Computed properties of La4SSe5 (Immm)

This crystal was built from Sc4SSe5 (C2/m) by replacing Sc by La.

r2SCAN: meta-GGA DFT (VASP), gave the structure
HSE06: hybrid DFT (VASP), at the r2SCAN geometry
PBEsol: plane-wave DFT (VASP), relaxed for itself
PET-OMAD-S: machine-learned potential, relaxed for itself

Computing times, on virtual CPUs of a shared Intel Xeon server
Method | k-points | One run
r2SCAN (VASP) | 8×4×8 | 5.1 min on 8 CPUs
PBEsol (VASP) | 8×4×8 | 5.8 min on 4 CPUs
HSE06 (VASP) | 8×4×8 | 1.7 h on 16 CPUs
PET-OMAD-S | n/a | under 1 s on 1 CPU
One run is the wall time to compute the 10-atom cell from scratch, at fixed geometry with those k-points, plus any analysis of its bands, orbitals and charges, which differs between methods. HSE06 (VASP) takes its exact exchange from every second k-point along each axis.

An atom moved by 0.9 Å as the cell relaxed, so its bonds may not be those that it was built with. The cell's proportions changed by 26% as it relaxed. The formation energy's elemental references include the S8 molecule.

data_La4SSe5
_symmetry_space_group_name_H-M 'Immm'
_symmetry_Int_Tables_number 71
_cell_length_a 4.36
_cell_length_b 8.118
_cell_length_c 17.818
_cell_angle_alpha 90
_cell_angle_beta 90
_cell_angle_gamma 90
loop_
_atom_site_label
_atom_site_fract_x
_atom_site_fract_y
_atom_site_fract_z
S1 0 0.5 0
La1 0 0.5 0.2116
La2 0 0.2478 0.5
Se1 0 0 0
Se2 0 0.2387 0.3348

Property | r2SCAN | HSE06 | PBEsol | PET-OMAD-S
Band gap (eV) | 1.01 | 1.38 | 0.50 | n/a
Formation energy (eV/atom) | −2.301 | n/a | −1.951 | −1.816
Volume per atom (Å³) | 31.53 | n/a | 30.29 | 30.83
Bulk modulus (GPa) | n/a | n/a | n/a | 43
Harmonic-mean electron mass (m_e) | 0.488 | n/a | 0.439 | n/a

In r2SCAN the gap is indirect; the valence edge is mainly Se p; the conduction edge is mainly La d.

At 0 K, PET-OMAD-S finds it unstable, with imaginary vibration at the zone centre (down to 30i cm⁻¹).